Relaxed structures: MnPb2

Shear strain was applied to MnPb2 between [110] and [001]. The strain is the decrease of the right angle between them, in hundredths of a radian. Only the atoms relaxed in the strained cells.

MnPb2 (I4/mcm), spin-polarized, relaxed in r2SCAN:
{"group": "I4/mcm", "cell": {"a": 7.091, "c": 5.916}, "sites": [["Mn", "4a", 0, 0, 0.25], ["Pb", "8h", 0.1697, 0.3303, 0]]}

MnPb2 (I4/mcm), spin-polarized, relaxed in PBEsol:
{"group": "I4/mcm", "cell": {"a": 6.922, "c": 5.681}, "sites": [["Mn", "4a", 0, 0, 0.25], ["Pb", "8h", 0.1676, 0.3324, 0]]}

MnPb2 (I4/mcm), spin-polarized, relaxed in HSE06:
{"group": "I4/mcm", "cell": {"a": 7.24, "c": 5.919}, "sites": [["Mn", "4a", 0, 0, 0.25], ["Pb", "8h", 0.1661, 0.3339, 0]]}

MnPb2 (I4/mcm), +1.5% shear strain between [110] and [001], spin-polarized, relaxed in r2SCAN:
{"group": "C2/m", "cell": {"a": 5.916, "b": 10.029, "c": 5.784, "beta": 119.9}, "sites": [["Mn", "4g", 0, 0.2504, 0], ["Pb", "4h", 0, 0.3304, 0.5], ["Pb", "4i", 0.1704, 0, 0.8392]]}

MnPb2 (I4/mcm), +1.5% shear strain between [110] and [001], spin-polarized, relaxed in PBEsol:
{"group": "C2/m", "cell": {"a": 5.681, "b": 9.789, "c": 5.622, "beta": 119.48}, "sites": [["Mn", "4g", 0, 0.2498, 0], ["Pb", "4h", 0, 0.1676, 0.5], ["Pb", "4i", 0.1686, 0.5, 0.8351]]}

MnPb2 (I4/mcm), +3% shear strain between [110] and [001], spin-polarized, relaxed in r2SCAN:
{"group": "C2/m", "cell": {"a": 5.917, "b": 10.029, "c": 5.746, "beta": 119.26}, "sites": [["Mn", "4g", 0, 0.2507, 0], ["Pb", "4h", 0, 0.3304, 0.5], ["Pb", "4i", 0.1712, 0, 0.8392]]}

MnPb2 (I4/mcm), +3% shear strain between [110] and [001], spin-polarized, relaxed in PBEsol:
{"group": "C2/m", "cell": {"a": 5.682, "b": 9.789, "c": 5.585, "beta": 118.84}, "sites": [["Mn", "4g", 0, 0.2496, 0], ["Pb", "4h", 0, 0.1676, 0.5], ["Pb", "4i", 0.1696, 0.5, 0.8352]]}

MnPb2 (I4/mcm), +4.5% shear strain between [110] and [001], spin-polarized, relaxed in r2SCAN:
{"group": "C2/m", "cell": {"a": 5.918, "b": 10.029, "c": 5.708, "beta": 118.61}, "sites": [["Mn", "4g", 0, 0.249, 0], ["Pb", "4h", 0, 0.1696, 0.5], ["Pb", "4i", 0.172, 0.5, 0.8392]]}

MnPb2 (I4/mcm), +4.5% shear strain between [110] and [001], spin-polarized, relaxed in PBEsol:
{"group": "C2/m", "cell": {"a": 5.682, "b": 9.789, "c": 5.549, "beta": 118.19}, "sites": [["Mn", "4g", 0, 0.2495, 0], ["Pb", "4h", 0, 0.1676, 0.5], ["Pb", "4i", 0.1706, 0.5, 0.8353]]}

MnPb2 (I4/mcm), +4.5% shear strain between [110] and [001], spin-polarized, relaxed in HSE06:
{"group": "C2/m", "cell": {"a": 5.92, "b": 10.241, "c": 5.799, "beta": 118.08}, "sites": [["Mn", "4g", 0, 0.25, 0], ["Pb", "4h", 0, 0.1659, 0.5], ["Pb", "4i", 0.1692, 0.5, 0.8315]]}
